Relaxed structures: Ti3IrCo2

A uniaxial stress strained Ti3IrCo2 along [1-100]. Positive strain is tensile. Indices refer to the conventional cell of the ordered crystal (P-3m1). On the cubic axes of the simpler crystal in which Co and Ir aren't told apart, [1-100] is of the type <211>. The atoms and the rest of the lattice relaxed, so that the only stress is the imposed one.

Ti3IrCo2 (P-3m1), +1% uniaxial strain along [1-100], spin-polarized, relaxed in PBEsol (VASP):
{"group": "C2/m", "cell": {"a": 7.413, "b": 4.22, "c": 10.341, "beta": 90.15}, "sites": [["Co", "2a", 0, 0, 0], ["Co", "2c", 0, 0, 0.5], ["Co", "4i", 0.1674, 0.5, 0.1669], ["Ir", "4i", 0.1662, 0.5, 0.6681], ["Ti", "4i", 0.0008, 0, 0.2412], ["Ti", "4i", 0.1664, 0.5, 0.9236], ["Ti", "4i", 0.1665, 0.5, 0.4152]]}

Ti3IrCo2 (P-3m1), +2% uniaxial strain along [1-100], spin-polarized, relaxed in PBEsol (VASP):
{"group": "C2/m", "cell": {"a": 7.486, "b": 4.202, "c": 10.313, "beta": 90.35}, "sites": [["Co", "2a", 0, 0, 0], ["Co", "2c", 0, 0, 0.5], ["Co", "4i", 0.168, 0.5, 0.167], ["Ir", "4i", 0.1657, 0.5, 0.6681], ["Ti", "4i", 0.0015, 0, 0.2412], ["Ti", "4i", 0.1661, 0.5, 0.9237], ["Ti", "4i", 0.1664, 0.5, 0.4151]]}

Ti3IrCo2 (P-3m1), +3% uniaxial strain along [1-100], spin-polarized, relaxed in PBEsol (VASP):
{"group": "C2/m", "cell": {"a": 7.56, "b": 4.176, "c": 10.288, "beta": 90.94}, "sites": [["Co", "2a", 0, 0, 0], ["Co", "2c", 0, 0, 0.5], ["Co", "4i", 0.168, 0.5, 0.1673], ["Ir", "4i", 0.1655, 0.5, 0.6681], ["Ti", "4i", 0.0017, 0, 0.2409], ["Ti", "4i", 0.1661, 0.5, 0.924], ["Ti", "4i", 0.1661, 0.5, 0.415]]}

Ti3IrCo2 (P-3m1), +3% uniaxial strain along [1-100], other dimensions held, spin-polarized, relaxed in PBEsol (VASP):
{"group": "C2/m", "cell": {"a": 7.559, "b": 4.237, "c": 10.369, "beta": 90.0}, "sites": [["Co", "2a", 0, 0, 0], ["Co", "2c", 0, 0, 0.5], ["Co", "4i", 0.1686, 0.5, 0.1667], ["Ir", "4i", 0.1655, 0.5, 0.6678], ["Ti", "4i", 0.0019, 0, 0.242], ["Ti", "4i", 0.1659, 0.5, 0.9231], ["Ti", "4i", 0.1665, 0.5, 0.415]]}
